Relaxed structures: VPd3

In VPd3, one V atom in 8 was replaced by Fe, Ta or W. All runs used one cell of 32 atoms, in which the atoms and the lattice relaxed.

Fe substituting for V in VPd3 (I4/mmm), 1 in 8, spin-polarized, relaxed in r2SCAN:
{"group": "P4/mmm", "cell": {"a": 7.717, "c": 7.76}, "sites": [["Fe", "1a", 0, 0, 0], ["Pd", "1b", 0, 0, 0.5], ["Pd", "1d", 0.5, 0.5, 0.5], ["Pd", "2e", 0, 0.5, 0.5], ["Pd", "4j", 0.2517, 0.2517, 0], ["Pd", "8s", 0, 0.2509, 0.2508], ["Pd", "8t", 0.2501, 0.5, 0.2514], ["V", "1c", 0.5, 0.5, 0], ["V", "2f", 0, 0.5, 0], ["V", "4k", 0.2495, 0.2495, 0.5]]}

Fe substituting for V in VPd3 (I4/mmm), 1 in 8, spin-polarized, relaxed in PBEsol:
{"group": "P4/mmm", "cell": {"a": 7.642, "c": 7.685}, "sites": [["Fe", "1a", 0, 0, 0], ["Pd", "1b", 0, 0, 0.5], ["Pd", "1d", 0.5, 0.5, 0.5], ["Pd", "2e", 0, 0.5, 0.5], ["Pd", "4j", 0.2524, 0.2524, 0], ["Pd", "8s", 0, 0.2503, 0.2513], ["Pd", "8t", 0.2502, 0.5, 0.2512], ["V", "1c", 0.5, 0.5, 0], ["V", "2f", 0, 0.5, 0], ["V", "4k", 0.2493, 0.2493, 0.5]]}

Ta substituting for V in VPd3 (I4/mmm), 1 in 8, spin-polarized, relaxed in r2SCAN:
{"group": "P4/mmm", "cell": {"a": 7.736, "c": 7.799}, "sites": [["Pd", "1b", 0, 0, 0.5], ["Pd", "1d", 0.5, 0.5, 0.5], ["Pd", "2e", 0, 0.5, 0.5], ["Pd", "4j", 0.2498, 0.2498, 0], ["Pd", "8s", 0, 0.2514, 0.2503], ["Pd", "8t", 0.2504, 0.5, 0.2496], ["Ta", "1a", 0, 0, 0], ["V", "1c", 0.5, 0.5, 0], ["V", "2f", 0, 0.5, 0], ["V", "4k", 0.2508, 0.2508, 0.5]]}

Ta substituting for V in VPd3 (I4/mmm), 1 in 8, spin-polarized, relaxed in PBEsol (doubtful):
{"group": "P4/mmm", "cell": {"a": 7.65, "c": 7.742}, "sites": [["Pd", "1b", 0, 0, 0.5], ["Pd", "1d", 0.5, 0.5, 0.5], ["Pd", "2e", 0, 0.5, 0.5], ["Pd", "4j", 0.2515, 0.2515, 0], ["Pd", "8s", 0, 0.2516, 0.2519], ["Pd", "8t", 0.2503, 0.5, 0.2511], ["Ta", "1a", 0, 0, 0], ["V", "1c", 0.5, 0.5, 0], ["V", "2f", 0, 0.5, 0], ["V", "4k", 0.2507, 0.2507, 0.5]]}

Ta substituting for V in VPd3 (I4/mmm), 1 in 8, spin-polarized, relaxed in HSE06 (doubtful):
{"group": "P4/mmm", "cell": {"a": 7.874, "c": 7.733}, "sites": [["Pd", "1b", 0, 0, 0.5], ["Pd", "1d", 0.5, 0.5, 0.5], ["Pd", "2e", 0, 0.5, 0.5], ["Pd", "4j", 0.2466, 0.2466, 0], ["Pd", "8s", 0, 0.2501, 0.2496], ["Pd", "8t", 0.2498, 0.5, 0.2481], ["Ta", "1a", 0, 0, 0], ["V", "1c", 0.5, 0.5, 0], ["V", "2f", 0, 0.5, 0], ["V", "4k", 0.2512, 0.2512, 0.5]]}

W substituting for V in VPd3 (I4/mmm), 1 in 8, spin-polarized, relaxed in r2SCAN:
{"group": "P4/mmm", "cell": {"a": 7.705, "c": 7.825}, "sites": [["Pd", "1b", 0, 0, 0.5], ["Pd", "1d", 0.5, 0.5, 0.5], ["Pd", "2e", 0, 0.5, 0.5], ["Pd", "4j", 0.2481, 0.2481, 0], ["Pd", "8s", 0, 0.2502, 0.2493], ["Pd", "8t", 0.2499, 0.5, 0.2493], ["V", "1c", 0.5, 0.5, 0], ["V", "2f", 0, 0.5, 0], ["V", "4k", 0.2507, 0.2507, 0.5], ["W", "1a", 0, 0, 0]]}

W substituting for V in VPd3 (I4/mmm), 1 in 8, spin-polarized, relaxed in PBEsol (doubtful):
{"group": "P4/mmm", "cell": {"a": 7.636, "c": 7.742}, "sites": [["Pd", "1b", 0, 0, 0.5], ["Pd", "1d", 0.5, 0.5, 0.5], ["Pd", "2e", 0, 0.5, 0.5], ["Pd", "4j", 0.2495, 0.2495, 0], ["Pd", "8s", 0, 0.2505, 0.2511], ["Pd", "8t", 0.25, 0.5, 0.2508], ["V", "1c", 0.5, 0.5, 0], ["V", "2f", 0, 0.5, 0], ["V", "4k", 0.2507, 0.2507, 0.5], ["W", "1a", 0, 0, 0]]}

W substituting for V in VPd3 (I4/mmm), 1 in 8, spin-polarized, relaxed in HSE06 (doubtful):
{"group": "P4/mmm", "cell": {"a": 7.842, "c": 7.745}, "sites": [["Pd", "1b", 0, 0, 0.5], ["Pd", "1d", 0.5, 0.5, 0.5], ["Pd", "2e", 0, 0.5, 0.5], ["Pd", "4j", 0.2445, 0.2445, 0], ["Pd", "8s", 0, 0.2488, 0.2491], ["Pd", "8t", 0.2497, 0.5, 0.2467], ["V", "1c", 0.5, 0.5, 0], ["V", "2f", 0, 0.5, 0], ["V", "4k", 0.25, 0.25, 0.5], ["W", "1a", 0, 0, 0]]}
